Relaxed structures: InBSbAs

One point defect at a time was put into InBSbAs: As-on-Sb antisite; Sb-on-As antisite. The perfect cell has 36 atoms. Its lattice was held, and the atoms relaxed.

A neutral As-on-Sb antisite in InBSbAs (P3m1), 36-atom cell, relaxed in PBE (VASP):
{"group": "R3m", "cell": {"a": 12.004, "c": 20.512}, "sites": [["As", "3a", 0, 0, 0.9315], ["As", "9b", 0.1098, 0.2197, 0.7962], ["As", "9b", 0.1101, 0.2203, 0.126], ["As", "9b", 0.1108, 0.2216, 0.4611], ["B", "9b", 0.105, 0.2099, 0.8989], ["B", "9b", 0.1104, 0.2208, 0.2289], ["B", "9b", 0.111, 0.2221, 0.5638], ["In", "3a", 0, 0, 0.0649], ["In", "3a", 0, 0, 0.4036], ["In", "3a", 0, 0, 0.7371], ["In", "18c", 0.0001, 0.3319, 0.7383], ["Sb", "3a", 0, 0, 0.2648], ["Sb", "3a", 0, 0, 0.5988], ["Sb", "18c", 0.0028, 0.3349, 0.5992]]}

A neutral Sb-on-As antisite in InBSbAs (P3m1), 36-atom cell, relaxed in PBE (VASP):
{"group": "R3m", "cell": {"a": 12.004, "c": 20.512}, "sites": [["As", "3a", 0, 0, 0.2384], ["As", "3a", 0, 0, 0.5721], ["As", "18c", 0.0002, 0.3347, 0.9057], ["B", "3a", 0, 0, 0.0153], ["B", "3a", 0, 0, 0.341], ["B", "3a", 0, 0, 0.6749], ["B", "18c", 0.0001, 0.3332, 0.0079], ["In", "9b", 0.2164, 0.4328, 0.5124], ["In", "9b", 0.2216, 0.4432, 0.8494], ["In", "9b", 0.2222, 0.4443, 0.182], ["Sb", "3a", 0, 0, 0.9042], ["Sb", "9b", 0.2216, 0.4431, 0.3756], ["Sb", "9b", 0.2217, 0.4434, 0.7116], ["Sb", "9b", 0.222, 0.111, 0.3765]]}
